Ti4Al3Ru (Im-3m)

This crystal was derived from ScRu (Pm-3m) by replacing 75% of the Ru by Al in an ordered pattern, then replacing Sc by Ti.

How was it computed?
Our DFT code relaxed the cell in PBEsol, with our DFT code's soft PAW datasets, plane waves to 420 eV, Gaussian smearing of 0.1 eV. That geometry also served for all-electron PBE (FLEUR). A copy was also relaxed with the machine-learned potential PET-OMat-S and r2SCAN (our DFT code).

Computing times, on virtual CPUs of a shared Intel Xeon (Granite Rapids) server
Method | k-points | One run
PBEsol (our DFT code) | 8×8×8 | 77 s on 1 CPU
PBE (FLEUR) | 8×8×8 | not given
r2SCAN (our DFT code) | 8×8×8 | 3.7 min on 1 CPU
PET-OMat-S | n/a | under 1 s on 1 CPU
One run is the wall time to compute the 8-atom cell from scratch, at fixed geometry with those k-points, plus any analysis of its bands, orbitals and charges, which differs between methods.

A machine-learned potential finds that this structure, once disturbed, distorts and gains at least 45 meV per atom. The density of states is a broadened average over interpolated bands, and can be 20% or more from the value at the Fermi level itself. The spins were started parallel, and another order may lie lower.

What does the calculation predict?
Property | PBEsol | PET-OMat-S | r2SCAN | PBE
Formation energy (eV/atom) | −0.359 | −0.379 | n/a | n/a
Spin moment per atom (μB) | 0.17 | n/a | 0.33 | 0.00
Volume per atom (Å³) | 15.27 | 15.75 | n/a | n/a
Density of states at E_F (states/eV per atom) | 1.20 | n/a | 0.61 | 1.32
Highest phonon at Γ (cm⁻¹) | 373 | 365 | n/a | n/a

It has no band gap in PBEsol, and the states at the Fermi level are mainly Ti d.

What is known of its stability?
At 0 K, PBEsol finds it unstable against strain.

Where are the atoms?
Cubic, Im-3m (No. 229), with a = 6.251 Å
Ti 8c (1/4, 1/4, 1/4)
Al 6b (0, 0, 1/2)
Ru 2a (0, 0, 0)